Crystal record: Ga2BAl3As6 (P31m)

This crystal was modelled from GaAlAs2 (P3m1; itself made from GaAs by substitution) by replacing 33.3% of the Ga by B in an ordered pattern.

Method
PBEsol: plane-wave DFT (VASP), gave the structure
HSE06@PBE: hybrid DFT (GPAW), at the PBEsol geometry
SevenNet-0: machine-learned potential, relaxed for itself

Computing times, on virtual CPUs of a shared server
Method | k-points | One run
PBEsol (VASP) | 4×4×4 | not given
mBJ (VASP) | 4×4×4 | not given
HSE06@PBE (GPAW) | 2×2×2 | 48 s on 2 CPUs
SevenNet-0 | n/a | under 1 s on 1 CPU
One run is the wall time to compute the 12-atom cell from scratch, at fixed geometry with those k-points, plus any analysis of its bands, orbitals and charges, which differs between methods.

Structure
The crystal is trigonal (P31m). Its primitive cell in POSCAR format:
Ga2BAl3As6
1.0
0 0 6.4316
0 6.7368 0
-5.8342 3.3684 0
Al B Ga As
3 1 2 6
Direct
0.4995 0.3333 0.6809
0.4995 0.6525 0
0.4995 0.0142 0.3191
0.9977 0.3333 0
0.0022 0.6667 0.3333
0.0022 0 0.6667
0.3252 0.3333 0
0.3834 0.6667 0.3333
0.3834 0 0.6667
0.8838 0.3333 0.7058
0.8838 0.6276 0
0.8838 0.0391 0.2942

Al has 4 As at 2.41 to 2.48 Å; Ga has 4 As at 2.45 to 2.51 Å; B has 4 As at 2.11 Å.

Stability
At 0 K, PBEsol finds no imaginary vibration at the zone centre. Its PBEsol energy of mixing from GaAlAs2 and BAlAs2 in the P3m1 structure is −28 meV/atom.

Properties
Property | Method and value
Band gap (eV) | PBEsol gives 0.60, HSE06@PBE gives 1.39
Formation energy (eV/atom) | PBEsol gives −0.263, SevenNet-0 gives −0.298
Volume per atom (Å³) | PBEsol gives 21.07, SevenNet-0 gives 21.79
Bulk modulus (GPa) | PBEsol gives 78, SevenNet-0 gives 68
Harmonic-mean electron mass (m_e) | PBEsol gives 0.081
Harmonic-mean hole mass (m_e) | PBEsol gives 0.18

In PBEsol the gap is direct in this ordered cell; the valence edge is mainly As p; the conduction edge is mainly Ga s and As s.